Relaxed structures: TaMo3Se7Te

One point defect at a time was put into TaMo3Se7Te: Se vacancy (site 3 of 7); Mo vacancy (next to 6 Se); Mo vacancy (next to 5 Se and 1 Te). The perfect cell has 24 atoms. Its lattice was held, and the atoms relaxed.

TaMo3Se7Te (Cm), relaxed in r2SCAN+rVV10:
{"group": "Cm", "cell": {"a": 26.897, "b": 3.377, "c": 5.847, "beta": 102.49}, "sites": [["Mo", "2a", 0.1216, 0, 0.7829], ["Mo", "2a", 0.1218, 0.5, 0.2924], ["Mo", "2a", 0.3765, 0.5, 0.2133], ["Se", "2a", 0.0591, 0, 0.3909], ["Se", "2a", 0.0608, 0.5, 0.8947], ["Se", "2a", 0.1842, 0, 0.5165], ["Se", "2a", 0.3128, 0.5, 0.4788], ["Se", "2a", 0.3143, 0, 0.9845], ["Se", "2a", 0.4389, 0, 0.1091], ["Se", "2a", 0.4402, 0.5, 0.6046], ["Ta", "2a", 0.3767, 0, 0.7069], ["Te", "2a", 0.1926, 0.5, 0.0254]]}

TaMo3Se7Te (started in Cm), relaxed in rVV10 (doubtful: it relaxed to a cell whose proportions differ from the given one's by over 8%):
24
Lattice="1.2306 3.4254 -5.806 -0.0003 6.8534 0.0015 13.5199 -1.714 -0.1552" pbc="T T T"
Se 6.257 5.138 -5.767
Se 6.257 8.565 -5.766
Se 12.997 3.425 -5.325
Se 12.997 6.852 -5.325
Mo 11.194 1.712 -4.662
Mo 11.194 5.139 -4.662
Ta 4.205 5.139 -4.148
Ta 4.204 8.566 -4.147
Se 2.338 3.426 -3.533
Se 2.338 6.852 -3.532
Se 9.151 1.713 -3.102
Se 9.151 5.139 -3.101
Se 5.67 3.426 -2.834
Se 5.67 6.852 -2.834
Se 12.424 1.713 -2.401
Se 12.424 5.139 -2.4
Mo 10.586 -0.001 -1.814
Mo 10.585 3.426 -1.814
Mo 3.601 3.426 -1.272
Mo 3.601 6.853 -1.271
Se 1.761 1.713 -0.658
Se 1.761 5.14 -0.658
Te 8.318 0 -0.246
Te 8.317 3.427 -0.246

A neutral Se vacancy (site 3 of 7) in TaMo3Se7Te (Cm), 24-atom cell, relaxed in r2SCAN+rVV10:
23
Lattice="1.212 3.3769 -5.7205 0.0001 6.7534 -0.0002 13.448 -1.6882 -0.1241" pbc="T T T"
Se 6.154 5.065 -5.725
Se 6.298 8.442 -5.633
Se 12.908 3.376 -5.23
Se 12.906 6.754 -5.234
Mo 11.132 1.688 -4.576
Mo 11.135 5.065 -4.574
Ta 4.2 8.442 -4.25
Ta 4.178 5.065 -4.106
Se 2.357 6.747 -3.45
Se 2.357 3.383 -3.45
Se 9.124 1.687 -3.037
Se 9.124 5.067 -3.038
Se 5.55 3.349 -2.761
Se 5.55 6.781 -2.761
Se 12.338 1.691 -2.346
Se 12.339 5.062 -2.344
Mo 10.532 0 -1.769
Mo 10.527 3.377 -1.771
Mo 3.534 3.506 -1.166
Mo 3.533 6.625 -1.166
Se 1.779 1.689 -0.659
Te 8.309 0.003 -0.223
Te 8.307 3.373 -0.222

A neutral Se vacancy (site 3 of 7) in TaMo3Se7Te (Cm), 24-atom cell, relaxed in rVV10 (doubtful: it relaxed to a cell whose proportions differ from the given one's by over 8%):
23
Lattice="1.2306 3.4254 -5.806 -0.0003 6.8534 0.0015 13.5199 -1.714 -0.1552" pbc="T T T"
Se 6.217 5.138 -5.811
Se 6.357 8.565 -5.726
Se 13.011 3.424 -5.328
Se 13.009 6.852 -5.331
Mo 11.203 1.711 -4.665
Mo 11.206 5.139 -4.662
Ta 4.226 8.566 -4.317
Ta 4.204 5.139 -4.173
Se 2.352 3.43 -3.512
Se 2.352 6.848 -3.512
Se 9.159 1.711 -3.105
Se 9.158 5.141 -3.105
Se 5.603 3.398 -2.812
Se 5.603 6.881 -2.811
Se 12.432 1.715 -2.401
Se 12.433 5.136 -2.398
Mo 10.594 -0.001 -1.817
Mo 10.588 3.426 -1.818
Mo 3.554 3.545 -1.192
Mo 3.554 6.734 -1.192
Se 1.763 1.713 -0.676
Te 8.334 0.003 -0.248
Te 8.331 3.423 -0.246

A neutral Mo vacancy (next to 6 Se) in TaMo3Se7Te (Cm), 24-atom cell, relaxed in r2SCAN+rVV10:
23
Lattice="1.212 3.3769 -5.7205 0.0001 6.7534 -0.0002 13.448 -1.6882 -0.1241" pbc="T T T"
Se 6.173 5.054 -5.708
Se 6.175 8.45 -5.708
Se 12.893 3.375 -5.217
Se 12.894 6.758 -5.213
Mo 11.118 1.689 -4.561
Mo 11.124 5.066 -4.56
Ta 4.186 5.156 -4.135
Ta 4.185 8.349 -4.136
Se 2.328 6.753 -3.492
Se 2.396 3.376 -3.431
Se 9.115 1.693 -3.02
Se 9.118 5.061 -3.022
Se 5.774 6.753 -2.949
Se 5.558 3.375 -2.782
Se 12.327 1.689 -2.337
Se 12.329 5.066 -2.332
Mo 10.521 0.001 -1.757
Mo 10.524 3.377 -1.751
Mo 3.575 3.377 -1.145
Se 1.721 1.749 -0.607
Se 1.722 5.004 -0.611
Te 8.296 0.002 -0.21
Te 8.29 3.377 -0.208

A neutral Mo vacancy (next to 6 Se) in TaMo3Se7Te (Cm), 24-atom cell, relaxed in rVV10 (doubtful: it relaxed to a cell whose proportions differ from the given one's by over 8%):
23
Lattice="1.2306 3.4254 -5.806 -0.0003 6.8534 0.0015 13.5199 -1.714 -0.1552" pbc="T T T"
Se 6.229 5.115 -5.816
Se 6.229 8.586 -5.817
Se 12.993 3.423 -5.31
Se 12.995 6.857 -5.305
Mo 11.186 1.713 -4.648
Mo 11.193 5.14 -4.645
Ta 4.215 5.229 -4.205
Ta 4.215 8.473 -4.205
Se 2.396 3.424 -3.496
Se 2.339 6.851 -3.517
Se 9.149 1.718 -3.084
Se 9.153 5.135 -3.084
Se 5.843 6.851 -3.011
Se 5.618 3.424 -2.841
Se 12.418 1.713 -2.39
Se 12.421 5.14 -2.383
Mo 10.581 0 -1.801
Mo 10.585 3.426 -1.794
Mo 3.604 3.425 -1.183
Se 1.707 1.777 -0.625
Se 1.708 5.074 -0.626
Te 8.317 0.002 -0.231
Te 8.31 3.427 -0.229

A neutral Mo vacancy (next to 5 Se and 1 Te) in TaMo3Se7Te (Cm), 24-atom cell, relaxed in r2SCAN+rVV10:
23
Lattice="1.212 3.3769 -5.7205 0.0001 6.7534 -0.0002 13.448 -1.6882 -0.1241" pbc="T T T"
Se 12.605 3.372 -5.735
Se 6.157 5.098 -5.673
Se 6.157 8.417 -5.672
Te 9.128 3.377 -5.373
Se 12.925 6.754 -5.262
Mo 11.222 1.762 -4.562
Mo 11.228 4.99 -4.577
Ta 4.162 5.025 -4.058
Ta 4.168 8.491 -4.046
Se 2.294 3.38 -3.486
Se 2.357 6.759 -3.454
Se 9.216 5.081 -2.986
Se 9.231 1.633 -2.948
Se 5.642 3.384 -2.766
Se 5.582 6.755 -2.762
Se 12.488 1.873 -2.491
Se 12.482 4.878 -2.497
Mo 10.549 3.373 -1.807
Mo 3.56 3.378 -1.284
Mo 3.556 6.76 -1.206
Se 1.755 1.707 -0.628
Se 1.769 5.054 -0.618
Te 8.374 3.38 -0.2

A neutral Mo vacancy (next to 5 Se and 1 Te) in TaMo3Se7Te (Cm), 24-atom cell, relaxed in rVV10 (doubtful: it relaxed to a cell whose proportions differ from the given one's by over 8%):
23
Lattice="1.2306 3.4254 -5.806 -0.0003 6.8534 0.0015 13.5199 -1.714 -0.1552" pbc="T T T"
Se 12.733 3.422 -5.821
Se 6.222 5.162 -5.756
Se 6.218 8.55 -5.756
Te 9.199 3.428 -5.575
Se 13.021 6.855 -5.366
Mo 11.289 1.79 -4.655
Mo 11.297 5.061 -4.67
Ta 4.19 5.13 -4.127
Ta 4.199 8.584 -4.105
Se 2.31 3.428 -3.533
Se 2.335 6.858 -3.515
Se 9.275 1.632 -2.999
Se 9.257 5.17 -3.042
Se 5.674 3.434 -2.807
Se 5.656 6.852 -2.803
Se 12.566 4.958 -2.552
Se 12.578 1.896 -2.55
Mo 10.596 3.419 -1.861
Mo 3.571 3.423 -1.283
Mo 3.579 6.863 -1.247
Se 1.734 1.72 -0.64
Se 1.757 5.14 -0.624
Te 8.391 3.43 -0.225
